Relaxed structures: ZrSi2O6

In ZrSi2O6 at 2 GPa, every Zr atom was replaced by C, Ti, Sn or Hf. Each began in the structure of ZrSi2O6, and the atoms and the lattice relaxed at 2 GPa within its symmetry.

CSi2O6 (C222), at 2 GPa, relaxed in PBEsol:
{"group": "C222", "cell": {"a": 4.862, "b": 8.1, "c": 5.236}, "sites": [["C", "2b", 0, 0.5, 0], ["O", "4h", 0, 0.1895, 0.5], ["O", "8l", 0.1731, 0.4077, 0.1496], ["Si", "4k", 0.25, 0.25, 0.3221]]}

TiSi2O6 (C222), at 2 GPa, relaxed in PBEsol:
{"group": "C222", "cell": {"a": 5.12, "b": 9.348, "c": 5.795}, "sites": [["O", "4h", 0, 0.2163, 0.5], ["O", "8l", 0.2007, 0.389, 0.1791], ["Si", "4k", 0.25, 0.25, 0.3403], ["Ti", "2b", 0, 0.5, 0]]}

SnSi2O6 (C222), at 2 GPa, relaxed in PBEsol:
{"group": "C222", "cell": {"a": 5.195, "b": 9.384, "c": 5.837}, "sites": [["O", "4h", 0, 0.235, 0.5], ["O", "8l", 0.2377, 0.3922, 0.1836], ["Si", "4k", 0.25, 0.25, 0.3397], ["Sn", "2b", 0, 0.5, 0]]}

HfSi2O6 (C222), at 2 GPa, relaxed in PBEsol:
{"group": "C222", "cell": {"a": 5.154, "b": 9.749, "c": 5.955}, "sites": [["Hf", "2b", 0, 0.5, 0], ["O", "4h", 0, 0.2238, 0.5], ["O", "8l", 0.2113, 0.3843, 0.1874], ["Si", "4k", 0.25, 0.25, 0.3432]]}
